PSeCl (P3m1)

This crystal was derived from AsSeCl (P3m1) by replacing As by P.

How was it computed?
The geometry is from HSE06+D3 (VASP, 450 eV cutoff) under symmetry constraints. Single-point runs followed with RPA@r2SCAN (VASP). Values from r2SCAN+D3(BJ) (our DFT code) follow a separate relaxation.

Computing times, on virtual CPUs of a shared AMD EPYC server
Method | k-points | One run
HSE06+D3 (VASP) | 5×5×3 | not given
r2SCAN+D3(BJ) (our DFT code) | 9×9×5 | 25 s on 1 CPU
MS0 (VASP) | 9×9×5 | not given
r2SCAN+D4 (VASP) | 9×9×5 | not given
HSE03 (VASP) | 5×5×3 | not given
RPA@r2SCAN (VASP) | n/a | not given
One run is the wall time to compute the 3-atom cell from scratch, at fixed geometry with those k-points, plus any analysis of its bands, orbitals and charges, which differs between methods. Semilocal runs correct the energies, forces and stresses of HSE06+D3 (VASP) for a coarse k-mesh, and a single run's time leaves them out. The RPA's time for a cell covers about twenty starts of its program, on the primitive cell and several k-meshes, which count as one run.

A machine-learned potential finds that this structure, once disturbed, distorts and gains at least 55 meV per atom. The formation energy's elemental references include orthorhombic P. The RPA's numerical error is about 5 meV per atom in a crystal with a clear gap and 15 in one without, or at times three times that, so it doesn't resolve smaller differences. HSE06+D3 (VASP): In tests on layered crystals, this functional mostly had a layer's own lattice within 1%, but put the layers 2 to 3% too far apart. The HSE06+D3 k-mesh is coarse, which can put its gap about 0.05 eV off.

What does the calculation predict?
Property | Method and value
Band gap (eV) | HSE06+D3 gives 1.50, r2SCAN+D3(BJ) gives 1.04
Formation energy (eV/atom) | r2SCAN+D3(BJ) gives −0.238, RPA@r2SCAN gives −0.138
Volume per atom (Å³) | HSE06+D3 gives 22.14, r2SCAN+D3(BJ) gives 22.00
Harmonic-mean electron mass (m_e) | r2SCAN+D3(BJ) gives 0.338
Harmonic-mean hole mass (m_e) | r2SCAN+D3(BJ) gives 0.77

In HSE06+D3 the gap is indirect. Local-orbital PBEsol+D3 in the program SIESTA disagrees on the formation energy, giving −0.377 eV/atom. AFQMC in our DFT code has no result, as its walk didn't settle on one state with a clear sign.

What is known of its stability?
At 0 K, HSE06+D3 finds no imaginary vibration at the zone centre.

Where are the atoms?
{"space_group": "P3m1 (No. 156)", "abc_angstrom": [3.552, 3.552, 6.081], "angles": [90, 90, 120], "sites": [["Cl", "1c", 0.6667, 0.3333, 0.7405], ["P", "1a", 0, 0, 0.0028], ["Se", "1b", 0.3333, 0.6667, 0.2284]]}